Relaxed structures: CaSi2

The outermost plane of Ca on both faces of a (11-20) film of CaSi2 was replaced by Sr, Ba or La. The film has 18 atoms in its cell. They relaxed, at the in-plane lattice that an earlier step gave it.

A (11-20) film of CaSi2, about 12 Å thick, relaxed in PBEsol (GPAW):
18
Lattice="4.8326 0 0 0 6.702 0 0 0 22.674" pbc="T T F"
Si 2.443 1.182 6.272
Si 2.389 5.52 6.272
Ca 0 3.351 6.353
Ca 0 0 8.173
Si 2.182 2.189 8.383
Si 2.65 4.513 8.383
Ca 0 3.351 10.313
Si 2.841 1.112 10.376
Si 1.991 5.59 10.376
Si 1.991 2.239 12.299
Si 2.841 4.463 12.299
Ca 0 0 12.361
Si 2.65 1.162 14.291
Si 2.182 5.54 14.291
Ca 0 3.351 14.501
Ca 0 0 16.321
Si 2.389 2.169 16.402
Si 2.443 4.533 16.402

A (11-20) film of CaSi2, about 12 Å thick, relaxed in PBE (CP2K):
18
Lattice="4.8326 0 0 0 6.702 0 0 0 22.674" pbc="T T F"
Si 2.454 1.183 6.231
Ca 0 3.351 6.22
Si 2.378 5.519 6.231
Ca 0 0 8.149
Si 2.17 2.189 8.351
Si 2.663 4.513 8.351
Ca 0 3.351 10.303
Si 2.836 1.116 10.361
Si 1.996 5.586 10.361
Si 1.996 2.235 12.313
Si 2.836 4.467 12.313
Ca 0 0 12.371
Si 2.663 1.162 14.323
Si 2.17 5.54 14.323
Ca 0 3.351 14.525
Si 2.378 2.168 16.443
Si 2.454 4.534 16.443
Ca 0 0 16.454

A (11-20) film of CaSi2, about 12 Å thick, with Sr for the outermost Ca, relaxed in PBEsol (GPAW):
18
Lattice="4.8326 0 0 0 6.702 0 0 0 23.1158" pbc="T T F"
Sr 0 3.351 6.402
Si 2.439 1.163 6.512
Si 2.393 5.539 6.512
Ca 0 0 8.437
Si 2.185 2.188 8.612
Si 2.647 4.514 8.612
Ca 0 3.351 10.522
Si 2.851 1.108 10.602
Si 1.981 5.594 10.602
Si 1.981 2.243 12.513
Si 2.851 4.459 12.513
Ca 0 0 12.593
Si 2.647 1.163 14.504
Si 2.185 5.539 14.504
Ca 0 3.351 14.679
Si 2.393 2.188 16.604
Si 2.439 4.514 16.604
Sr 0 0 16.714

A (11-20) film of CaSi2, about 12 Å thick, with Ba for the outermost Ca, relaxed in PBEsol (GPAW):
18
Lattice="4.8326 0 0 0 6.702 0 0 0 23.1158" pbc="T T F"
Ba 0 3.351 6.246
Si 2.443 1.145 6.539
Si 2.39 5.557 6.539
Ca 0 0 8.49
Si 2.183 2.192 8.618
Si 2.649 4.51 8.618
Ca 0 3.351 10.515
Si 2.857 1.107 10.607
Si 1.976 5.596 10.607
Si 1.976 2.244 12.508
Si 2.857 4.458 12.508
Ca 0 0 12.601
Si 2.649 1.159 14.497
Si 2.183 5.543 14.497
Ca 0 3.351 14.626
Si 2.39 2.206 16.577
Si 2.443 4.496 16.577
Ba 0 0 16.87

A (11-20) film of CaSi2, about 12 Å thick, with La for the outermost Ca, relaxed in PBEsol (GPAW):
18
Lattice="4.8326 0 0 0 6.702 0 0 0 23.1158" pbc="T T F"
Si 2.584 1.183 6.519
Si 2.249 5.519 6.519
La 0 3.351 6.662
Ca 0 0 8.44
Si 2.144 2.199 8.601
Si 2.688 4.503 8.601
Si 2.83 1.116 10.593
Ca 0 3.351 10.557
Si 2.003 5.586 10.593
Si 2.003 2.235 12.523
Si 2.83 4.467 12.523
Ca 0 0 12.559
Si 2.688 1.152 14.515
Si 2.144 5.55 14.515
Ca 0 3.351 14.676
La 0 0 16.453
Si 2.249 2.168 16.597
Si 2.584 4.534 16.597

A (11-20) film of CaSi2, about 12 Å thick, with La for the outermost Ca, relaxed in PBE (CP2K):
18
Lattice="4.8326 0 0 0 6.702 0 0 0 23.1158" pbc="T T F"
Si 2.582 1.18 6.471
Si 2.251 5.522 6.471
La 0 3.351 6.579
Ca 0 0 8.412
Si 2.139 2.197 8.568
Si 2.693 4.505 8.568
Ca 0 3.351 10.547
Si 2.827 1.119 10.58
Si 2.005 5.583 10.58
Si 2.005 2.232 12.536
Si 2.827 4.47 12.536
Ca 0 0 12.569
Si 2.693 1.154 14.548
Si 2.139 5.548 14.548
Ca 0 3.351 14.703
La 0 0 16.536
Si 2.251 2.171 16.645
Si 2.582 4.531 16.645
